Relaxed structures: Ti3Co

Shear strain was applied to Ti3Co between [100] and [001]. The strain is the decrease of the right angle between them, in hundredths of a radian. Indices refer to the conventional cell of the ordered crystal (Immm). On the cubic axes of the simpler crystal in which Ti and Co aren't told apart, [001] is of the type <110> and [100] is of the type <100>. Only the atoms relaxed in the strained cells.

Ti3Co (Immm), relaxed in AM05 (VASP):
{"group": "Immm", "cell": {"a": 3.04, "b": 4.322, "c": 8.734}, "sites": [["Co", "2c", 0, 0, 0.5], ["Ti", "2a", 0, 0, 0], ["Ti", "4j", 0, 0.5, 0.2298]]}

Ti3Co (Immm), relaxed in r2SCAN+rVV10 (our DFT code):
{"group": "Immm", "cell": {"a": 3.059, "b": 4.353, "c": 8.802}, "sites": [["Co", "2c", 0, 0, 0.5], ["Ti", "2a", 0, 0, 0], ["Ti", "4j", 0, 0.5, 0.2273]]}

Ti3Co (Immm), relaxed in r2SCAN-L (VASP):
{"group": "Immm", "cell": {"a": 3.07, "b": 4.376, "c": 8.829}, "sites": [["Co", "2c", 0, 0, 0.5], ["Ti", "2a", 0, 0, 0], ["Ti", "4j", 0, 0.5, 0.2277]]}

Ti3Co (Immm), relaxed in WC (SIESTA):
{"group": "Immm", "cell": {"a": 3.051, "b": 4.336, "c": 8.758}, "sites": [["Co", "2c", 0, 0, 0.5], ["Ti", "2a", 0, 0, 0], ["Ti", "4j", 0, 0.5, 0.2291]]}

Ti3Co (Immm), +1.5% shear strain between [100] and [001], relaxed in r2SCAN (our DFT code):
{"group": "C2/m", "cell": {"a": 9.298, "b": 4.366, "c": 3.068, "beta": 108.41}, "sites": [["Co", "2d", 0, 0.5, 0.5], ["Ti", "2a", 0, 0, 0], ["Ti", "4i", 0.227, 0.5, 0.2301]]}

Ti3Co (Immm), +1.5% shear strain between [100] and [001], relaxed in PBEsol (our DFT code):
{"group": "C2/m", "cell": {"a": 9.214, "b": 4.318, "c": 3.042, "beta": 108.41}, "sites": [["Co", "2d", 0, 0.5, 0.5], ["Ti", "2a", 0, 0, 0], ["Ti", "4i", 0.2297, 0.5, 0.2325]]}

Ti3Co (Immm), +1.5% shear strain between [100] and [001], relaxed in r2SCAN+rVV10 (our DFT code):
{"group": "C2/m", "cell": {"a": 9.275, "b": 4.353, "c": 3.059, "beta": 108.4}, "sites": [["Co", "2d", 0, 0.5, 0.5], ["Ti", "2a", 0, 0, 0], ["Ti", "4i", 0.2273, 0.5, 0.2304]]}

Ti3Co (Immm), +1.5% shear strain between [100] and [001], relaxed in HSE06 (our DFT code):
{"group": "C2/m", "cell": {"a": 9.296, "b": 4.375, "c": 3.046, "beta": 108.26}, "sites": [["Co", "2d", 0, 0.5, 0.5], ["Ti", "2a", 0, 0, 0], ["Ti", "4i", 0.2251, 0.5, 0.2288]]}

Ti3Co (Immm), +1.5% shear strain between [100] and [001], relaxed in WC (SIESTA):
{"group": "C2/m", "cell": {"a": 9.23, "b": 4.335, "c": 3.052, "beta": 108.45}, "sites": [["Co", "2d", 0, 0.5, 0.5], ["Ti", "2a", 0, 0, 0], ["Ti", "4i", 0.229, 0.5, 0.2315]]}

Ti3Co (Immm), +3% shear strain between [100] and [001], relaxed in r2SCAN (our DFT code):
{"group": "C2/m", "cell": {"a": 9.255, "b": 4.366, "c": 3.069, "beta": 107.64}, "sites": [["Co", "2d", 0, 0.5, 0.5], ["Ti", "2a", 0, 0, 0], ["Ti", "4i", 0.2271, 0.5, 0.2333]]}

Ti3Co (Immm), +3% shear strain between [100] and [001], relaxed in PBEsol (our DFT code):
{"group": "C2/m", "cell": {"a": 9.172, "b": 4.318, "c": 3.042, "beta": 107.64}, "sites": [["Co", "2d", 0, 0.5, 0.5], ["Ti", "2a", 0, 0, 0], ["Ti", "4i", 0.2298, 0.5, 0.2353]]}

Ti3Co (Immm), +3% shear strain between [100] and [001], relaxed in r2SCAN+rVV10 (our DFT code):
{"group": "C2/m", "cell": {"a": 9.233, "b": 4.353, "c": 3.06, "beta": 107.63}, "sites": [["Co", "2d", 0, 0.5, 0.5], ["Ti", "2a", 0, 0, 0], ["Ti", "4i", 0.2274, 0.5, 0.2336]]}

Ti3Co (Immm), +3% shear strain between [100] and [001], relaxed in HSE06 (our DFT code):
{"group": "C2/m", "cell": {"a": 9.253, "b": 4.375, "c": 3.046, "beta": 107.49}, "sites": [["Co", "2d", 0, 0.5, 0.5], ["Ti", "2a", 0, 0, 0], ["Ti", "4i", 0.2252, 0.5, 0.2328]]}

Ti3Co (Immm), +3% shear strain between [100] and [001], relaxed in WC (SIESTA):
{"group": "C2/m", "cell": {"a": 9.187, "b": 4.335, "c": 3.052, "beta": 107.68}, "sites": [["Co", "2d", 0, 0.5, 0.5], ["Ti", "2a", 0, 0, 0], ["Ti", "4i", 0.2291, 0.5, 0.2339]]}

Ti3Co (Immm), +4.5% shear strain between [100] and [001], relaxed in r2SCAN (our DFT code):
{"group": "C2/m", "cell": {"a": 9.213, "b": 4.366, "c": 3.069, "beta": 106.86}, "sites": [["Co", "2d", 0, 0.5, 0.5], ["Ti", "2a", 0, 0, 0], ["Ti", "4i", 0.2273, 0.5, 0.2366]]}

Ti3Co (Immm), +4.5% shear strain between [100] and [001], relaxed in PBEsol (our DFT code):
{"group": "C2/m", "cell": {"a": 9.129, "b": 4.318, "c": 3.042, "beta": 106.87}, "sites": [["Co", "2d", 0, 0.5, 0.5], ["Ti", "2a", 0, 0, 0], ["Ti", "4i", 0.2299, 0.5, 0.238]]}

Ti3Co (Immm), +4.5% shear strain between [100] and [001], relaxed in AM05 (VASP):
{"group": "C2/m", "cell": {"a": 9.12, "b": 4.321, "c": 3.041, "beta": 106.88}, "sites": [["Co", "2d", 0, 0.5, 0.5], ["Ti", "2a", 0, 0, 0], ["Ti", "4i", 0.23, 0.5, 0.2381]]}

Ti3Co (Immm), +4.5% shear strain between [100] and [001], relaxed in r2SCAN+rVV10 (our DFT code):
{"group": "C2/m", "cell": {"a": 9.19, "b": 4.353, "c": 3.06, "beta": 106.85}, "sites": [["Co", "2d", 0, 0.5, 0.5], ["Ti", "2a", 0, 0, 0], ["Ti", "4i", 0.2276, 0.5, 0.2369]]}

Ti3Co (Immm), +4.5% shear strain between [100] and [001], relaxed in r2SCAN-L (VASP):
{"group": "C2/m", "cell": {"a": 9.219, "b": 4.376, "c": 3.07, "beta": 106.86}, "sites": [["Co", "2d", 0, 0.5, 0.5], ["Ti", "2a", 0, 0, 0], ["Ti", "4i", 0.228, 0.5, 0.236]]}

Ti3Co (Immm), +4.5% shear strain between [100] and [001], relaxed in HSE06 (our DFT code):
{"group": "C2/m", "cell": {"a": 9.211, "b": 4.375, "c": 3.046, "beta": 106.72}, "sites": [["Co", "2d", 0, 0.5, 0.5], ["Ti", "2a", 0, 0, 0], ["Ti", "4i", 0.2255, 0.5, 0.2369]]}

Ti3Co (Immm), +4.5% shear strain between [100] and [001], relaxed in WC (SIESTA):
{"group": "C2/m", "cell": {"a": 9.145, "b": 4.335, "c": 3.053, "beta": 106.9}, "sites": [["Co", "2d", 0, 0.5, 0.5], ["Ti", "2a", 0, 0, 0], ["Ti", "4i", 0.2293, 0.5, 0.2367]]}
